Ti2NbMoC4 (P2/m)

Ti2NbMoC4 was built from Ti2HfMoC4 (P2/m; itself made from TiMoC2 by substitution) by replacing Hf by Nb.

The geometry is from r2SCAN (VASP, 520 eV cutoff) under symmetry constraints. Values from PBE (GPAW), the machine-learned potential PET-MAD-S 1.6 and optB86b-vdW (VASP) follow a separate relaxation.

Computing times, on virtual CPUs of a shared server
Method | k-points | One run
r2SCAN (VASP) | 8×13×8 | not given
r2SCAN (GPAW) | 8×13×8 | 9.2 min on 8 CPUs
PBE (GPAW) | 8×13×8 | 3.6 min on 8 CPUs
optB86b-vdW (VASP) | 8×13×8 | not given
LAK (VASP) | 8×13×8 | not given
PET-MAD-S 1.6 | n/a | under 1 s on 1 CPU
One run is the wall time to compute the 8-atom cell from scratch, at fixed geometry with those k-points, plus any analysis of its bands, orbitals and charges, which differs between methods.

The density of states is a broadened average over interpolated bands, and can be 20% or more from the value at the Fermi level itself. The formation energy's elemental references include diamond-cubic C.

The crystal is monoclinic (P2/m). Its primitive cell in POSCAR format:
Ti2NbMoC4
1.0
-1.7711 0 -5.076
0 3.0856 0
5.3477 0 0.0152
C Ti Mo Nb
4 2 1 1
Direct
0.7555 0 0.2534
0.2445 0 0.7466
0.7533 0.5 0.7488
0.2467 0.5 0.2512
0 0 0
0 0.5 0.5
0.5 0 0.5
0.5 0.5 0

At 0 K, PET-MAD-S 1.6 finds it unstable, with imaginary vibration in a supercell of 64 atoms (down to 109i cm⁻¹).

Property | Method and value
Formation energy (eV/atom) | r2SCAN gives −0.738, PBE gives −0.640, PET-MAD-S 1.6 gives −0.719, optB86b-vdW gives −0.667
Volume per atom (Å³) | r2SCAN gives 10.46, PBE gives 10.46, PET-MAD-S 1.6 gives 10.48, optB86b-vdW gives 10.42
Bulk modulus (GPa) | PET-MAD-S 1.6 gives 250
Density of states at E_F (states/eV per atom) | r2SCAN gives 0.36, PBE gives 0.38, optB86b-vdW gives 0.38

It has no band gap in r2SCAN, and the states at the Fermi level are mainly Mo d and Ti d.